Trigonal W3VSe6Te2 from first principles

This crystal was built from W3MoSe6Te2 (P3m1; itself made from WSe2 by substitution) by replacing Mo by V.

Method
PBE+D3(BJ): plane-wave DFT (VASP), gave the structure

Computing times, on virtual CPUs of a shared server
Method | k-points | One run
PBE+D3(BJ) (VASP) | 11×11×1 | 4.2 min on 6 CPUs
One run is the wall time to compute the 12-atom cell from scratch, at fixed geometry with those k-points, plus any analysis of its bands, orbitals and charges, which differs between methods.

The density of states is a broadened average over interpolated bands, and can be 20% or more from the value at the Fermi level itself. The spins were started parallel, and another order may lie lower.

Structure
The crystal is trigonal (P3m1). Its primitive cell in POSCAR format:
W3VSe6Te2
1.0
1.6695 -2.8917 0
1.6695 2.8917 0
0 0 25.8016
Se V Te W
6 1 2 3
Direct
0.6667 0.3333 0.8168
0.3333 0.6667 0.7019
0.6667 0.3333 0.9392
0.3333 0.6667 0.0551
0.6667 0.3333 0.3005
0.3333 0.6667 0.184
0.3333 0.6667 0.8779
0.3333 0.6667 0.5641
0.6667 0.3333 0.4384
0.6667 0.3333 0.638
0.6667 0.3333 0.1195
0.3333 0.6667 0.3645

Properties
Property | PBE+D3(BJ)
Formation energy (eV/atom) | −0.448
Spin moment per atom (μB) | 0.07
Volume per atom (Å³) | 20.76
Density of states within 0.4 eV of E_F (states/eV per atom) | 0.17

It has no band gap in PBE+D3(BJ), and the states at the Fermi level are mainly V d.